Relaxed structures: GePb3C3Sn

Films of GePb3C3Sn with (11-20) faces were cut to different thicknesses. Each has the bulk's composition, and bare surfaces. Indices refer to the conventional cell of the ordered crystal (P3m1). The in-plane lattice was held at the bulk's, and all atoms relaxed.

GePb3C3Sn (P3m1), relaxed in PBEsol:
{"group": "P3m1", "cell": {"a": 3.853, "c": 12.864}, "sites": [["C", "1a", 0, 0, 0.502], ["C", "1b", "1/3", "2/3", 0.2671], ["C", "1c", "2/3", "1/3", 0.7362], ["Ge", "1a", 0, 0, 0.0013], ["Pb", "1a", 0, 0, 0.2127], ["Pb", "1a", 0, 0, 0.6799], ["Pb", "1b", "1/3", "2/3", 0.4471], ["Sn", "1c", "2/3", "1/3", 0.9058]]}

The (11-20) surface of GePb3C3Sn (P3m1), 3.9 Å film, relaxed in PBEsol:
16
Lattice="12.864 0 0 0 6.6739 0 0 0 14.9706" pbc="T T F"
Ge 0.025 3.206 5.736
C 6.288 3.365 6.572
C 9.427 1.434 6.773
C 3.052 5.264 6.837
Pb 10.493 3.336 6.978
Pb 4.16 3.404 7.003
Sn 1.018 5.112 7.224
Pb 7.32 1.575 7.259
Sn 1.018 1.775 7.747
Pb 7.32 4.912 7.712
Pb 4.16 0.067 7.967
Pb 10.493 6.673 7.993
C 3.052 1.927 8.134
C 9.427 4.771 8.198
C 6.288 0.028 8.398
Ge 0.025 6.543 9.235

The (11-20) surface of GePb3C3Sn (P3m1), 5.9 Å film, relaxed in PBEsol:
24
Lattice="12.864 0 0 0 6.6739 0 0 0 16.9412" pbc="T T F"
Ge 12.78 2.832 6.042
Sn 1.2 5.184 6.35
Pb 6.974 1.423 6.546
Pb 9.963 3.387 6.518
Pb 4.133 3.125 6.604
C 3.236 5.173 6.841
C 9.252 1.475 7.823
C 6.383 3.341 7.825
Ge 0.68 0.089 8.471
C 6.169 0.31 8.471
C 3.203 2.123 8.471
Sn 1.078 2.686 8.471
C 9.659 4.663 8.471
Pb 7.581 5.353 8.471
Pb 10.928 6.409 8.471
Pb 3.936 6.576 8.471
C 9.252 1.475 9.118
C 6.383 3.341 9.116
C 3.236 5.173 10.1
Pb 4.133 3.125 10.337
Pb 6.974 1.423 10.395
Pb 9.963 3.387 10.423
Sn 1.2 5.184 10.592
Ge 12.78 2.832 10.899

The (11-20) surface of GePb3C3Sn (P3m1), 7.9 Å film, relaxed in PBEsol:
32
Lattice="12.864 0 0 0 6.6739 0 0 0 18.9118" pbc="T T F"
Ge 0.099 2.968 5.649
C 6.467 3.454 6.468
Sn 1.088 5.194 6.695
C 9.395 1.234 6.809
Pb 10.431 3.205 6.832
Pb 4.287 3.521 6.841
C 3.147 5.398 6.874
Pb 7.253 1.437 7.047
Sn 1.074 2.345 8.159
C 3.262 2.22 8.404
Pb 7.133 4.539 8.425
C 9.45 4.486 8.448
Pb 3.979 0.029 8.507
Pb 10.175 6.669 8.503
C 6.302 0.02 8.564
Ge 0.024 6.671 8.551
C 6.302 3.357 10.348
Ge 0.024 3.334 10.361
Pb 10.175 3.332 10.409
Pb 3.979 3.366 10.405
C 9.45 1.149 10.464
Pb 7.133 1.202 10.487
C 3.262 5.557 10.508
Sn 1.074 5.682 10.753
Pb 7.253 4.774 11.865
C 3.147 2.061 12.038
Pb 4.287 0.184 12.07
C 9.395 4.571 12.103
Pb 10.431 6.542 12.08
Sn 1.088 1.857 12.217
C 6.467 0.117 12.444
Ge 0.099 6.305 13.263

The (11-20) surface of GePb3C3Sn (P3m1), 9.9 Å film, relaxed in PBEsol:
40
Lattice="12.864 0 0 0 6.6739 0 0 0 20.8824" pbc="T T F"
Ge 0.118 2.903 5.705
C 6.489 3.451 6.523
Sn 1.143 5.216 6.511
C 9.393 1.219 6.835
C 3.183 5.433 6.826
Pb 10.422 3.18 6.853
Pb 4.312 3.56 6.878
Pb 7.267 1.428 7.06
Sn 1.083 2.383 8.224
Ge 0.025 0.011 8.325
Pb 3.988 0.03 8.52
C 3.28 2.245 8.483
Pb 7.121 4.498 8.538
C 9.45 4.47 8.525
Pb 10.183 6.665 8.545
C 6.298 6.663 8.56
Pb 7.086 1.139 10.441
C 9.413 1.082 10.441
Ge 0.006 3.281 10.441
Pb 10.131 3.289 10.441
Pb 4.017 3.384 10.441
C 6.347 3.363 10.441
Sn 1.108 5.631 10.441
C 3.294 5.599 10.441
Pb 7.121 4.498 12.345
C 6.298 6.663 12.322
Pb 10.183 6.665 12.337
Pb 3.988 0.03 12.362
C 3.28 2.245 12.4
C 9.45 4.47 12.357
Ge 0.025 0.011 12.557
Sn 1.083 2.383 12.658
Pb 7.267 1.428 13.822
C 9.393 1.219 14.048
Pb 10.422 3.18 14.029
Pb 4.312 3.56 14.005
C 3.183 5.433 14.056
C 6.489 3.451 14.359
Sn 1.143 5.216 14.372
Ge 0.118 2.903 15.178
